Trigonal Ru3Te2 from first principles

This crystal was built from Pt3Te2 (R32) by replacing Pt by Ru.

How was it computed?
We optimised the atoms and lattice with plane-wave r2SCAN in VASP, keeping the symmetry. We then ran the hybrid HSE06 (VASP) on the result. For comparison we relaxed it with PBEsol (VASP) and the machine-learned potential PET-OMat-S.

Computing times, on virtual CPUs of a shared Intel Xeon server
Method | k-points | One run
r2SCAN (VASP) | 8×8×8 | not given
r2SCAN (GPAW) | 8×8×8 | 70 s on 6 CPUs
PBEsol (VASP) | 8×8×8 | not given
SCAN (VASP) | 8×8×8 | not given
mBEEF (VASP) | 8×8×8 | not given
HSE06 (VASP) | 8×8×8 | not given
HSEsol (VASP) | 8×8×8 | not given
PET-OMat-S | n/a | under 1 s on 1 CPU
PBEsol+DMFT (w2dynamics) | 10×10×10 | not given
One run is the wall time to compute the 5-atom cell from scratch, at fixed geometry with those k-points, plus any analysis of its bands, orbitals and charges, which differs between methods. HSE06 (VASP) takes its exact exchange from every second k-point along each axis. HSEsol (VASP) takes its exact exchange from every second k-point along each axis. DMFT's k-points and times are for primitive cells, which can have fewer atoms, and one run covers its bands and all the iterations of its loop.

A machine-learned potential finds that this structure, once disturbed, distorts and gains at least 12 meV per atom. HSE06 tends to make a metal's bands too wide and its moments too large, so a GGA is often nearer to measurement. The density of states is a broadened average over interpolated bands, and can be 20% or more from the value at the Fermi level itself.

Where are the atoms?
The crystal is trigonal (R32). Its primitive cell in POSCAR format:
Ru3Te2
1.0
0.1289 -3.2022 3.3198
-4.614 0.0485 0
0.1289 -3.2022 -3.3198
Te Ru
2 3
Direct
0.281 0.281 0.281
0.719 0.719 0.719
0.2434 0.7566 0
0 0.2434 0.7566
0.7566 0 0.2434

What is known of its stability?
At 0 K, PBEsol finds it unstable, with imaginary vibration at the zone centre (down to 57i cm⁻¹). In r2SCAN it is unstable against its elements.

What does the calculation predict?
Property | r2SCAN | HSE06 | PBEsol | PET-OMat-S
Formation energy (eV/atom) | 0.337 | n/a | 0.375 | 0.348
Volume per atom (Å³) | 19.61 | n/a | 19.12 | 19.88
Density of states at E_F (states/eV per atom) | 1.21 | 0.58 | 1.30 | n/a
Highest phonon at Γ (cm⁻¹) | n/a | n/a | 217 | 202

It has no band gap in r2SCAN, and the states at the Fermi level are mainly Ru d. It has none in HSE06 or HSEsol either. Local-orbital LDA in the program SIESTA disagrees on the formation energy, giving 0.537 eV/atom. Dynamical mean-field theory (PBEsol+DMFT in w2dynamics; U = 4.7 eV and J = 0.62 eV on Ru d; a static U of 2 eV on Te p) describes the paramagnet at 600 K. Such results depend on U and J, and some true Mott insulators stay metals. The paramagnet is a Fermi liquid. It has a mass enhancement of 1.3 and no large unscreened d moment.